Computed properties of SrZn2AlSi (Imm2)

This crystal was built from CaZn2AlSi (Imm2) by replacing Ca by Sr.

How was it computed?
The geometry is from r2SCAN (500 eV cutoff) under symmetry constraints. Values from the hybrid HSE06 follow a separate relaxation.

Computing times, on virtual CPUs of a shared AMD EPYC server
Method | k-points | One run
r2SCAN | 9×9×9 | 62 s on 1 CPU
r2SCAN+rVV10 | 9×9×9 | 37 s on 1 CPU
HSEsol | 7×7×7 | 80 s on 2 CPUs
HSE06 | 7×7×7 | 86 s on 2 CPUs
One run is the wall time to compute the 5-atom cell from scratch, at fixed geometry with those k-points, plus any analysis of its bands, orbitals and charges, which differs between methods.

The plasma energy is the unscreened one, from the bands' slopes on the Fermi surface, which was sampled on a fine grid of its own, and not on the k-mesh. It is not the plasmon's energy, which is shifted by transitions between bands. Among metals that have been measured, Drude fits to optical data mostly come within 10% of such values for simple and noble metals. They are up to about 40% lower for transition metals and their compounds, and lower still for strongly correlated ones. The mean over directions is a root mean square. The resistivity is only the part that phonons cause in a perfect, ordered crystal, by the Boltzmann equation with harmonic phonons and no thermal expansion. In tests, half of 74 compounds measured 1.1 to 2 times r2SCAN's value, or 1.2 to 2.1 times PBEsol's, in part from their defects. A quarter measured more, carbides often several times as much, and a few about a third less than was computed. The mean over directions is the inverse of the mean conductivity, and is near a polycrystal's value. HSE06 tends to make a metal's bands too wide and its moments too large, so a GGA is often nearer to measurement.

What does the calculation predict?
Method | Formation energy (eV/atom) | Volume per atom (Å³) | Resistivity from phonons at 300 K (mean over directions), in μΩ cm | Drude plasma energy (mean over directions), in eV
r2SCAN | −0.361 | 19.55 | 14.8 | 4.57
HSE06 | −0.322 | 19.91 | n/a | n/a

It has no band gap in r2SCAN. It has none in HSEsol or HSE06 either.

What is known of its stability?
At 0 K, r2SCAN finds no imaginary vibration in a supercell of 320 atoms.

Where are the atoms?
The crystal is orthorhombic (Imm2). Its primitive cell in POSCAR format:
SrZn2AlSi
1.0
-4.1681 0 0
0 4.2578 0
2.0841 -2.1289 -5.5073
Al Si Sr Zn
1 1 1 2
Direct
0.752 0.252 0.5039
0.3909 0.3909 0.7818
0.002 0.002 0.0039
0.6178 0.6178 0.2356
0.2543 0.7543 0.5086